V3Cr5 (P4/mmm)

The starting structure is a calculated one from the Open Quantum Materials Database.

We optimised the atoms and lattice with plane-wave r2SCAN in VASP, keeping the symmetry. For comparison we relaxed it with the machine-learned potential SevenNet-0.

Computing times, on virtual CPUs of a shared Intel Xeon server
Method | k-points | One run
r2SCAN (VASP) | 13×13×3 | not given
r2SCAN (GPAW) | 13×13×3 | 3.1 min on 6 CPUs
rSCAN (VASP) | 13×13×3 | not given
rMS-RPBEl (VASP) | 13×13×3 | not given
SevenNet-0 | n/a | under 1 s on 1 CPU
One run is the wall time to compute the 8-atom cell from scratch, at fixed geometry with those k-points, plus any analysis of its bands, orbitals and charges, which differs between methods.

The properties listed below are for a state with no moment on Cr. The density of states is a broadened average over interpolated bands, and can be 20% or more from the value at the Fermi level itself. The k-mesh alone can make changes of about 3% in the density of states, so its trend here is hardly resolved.

data_V3Cr5
_symmetry_space_group_name_H-M 'P4/mmm'
_symmetry_Int_Tables_number 123
_cell_length_a 2.868
_cell_length_b 2.868
_cell_length_c 11.564
_cell_angle_alpha 90
_cell_angle_beta 90
_cell_angle_gamma 90
loop_
_atom_site_label
_atom_site_fract_x
_atom_site_fract_y
_atom_site_fract_z
V1 0 0 0
V2 0.5 0.5 0.3754
Cr1 0 0 0.5
Cr2 0 0 0.2448
Cr3 0.5 0.5 0.1284

Property | r2SCAN | SevenNet-0
Formation energy (eV/atom) | 0.079 | −0.124
Volume per atom (Å³) | 11.89 | 12.03
Density of states at E_F (states/eV per atom) | 0.60 | n/a

It has no band gap in r2SCAN, and the states at the Fermi level are mainly Cr d and V d.

At 0 K, SevenNet-0 finds it unstable, with imaginary vibration at the zone centre (down to 40i cm⁻¹). In r2SCAN it is unstable against its elements.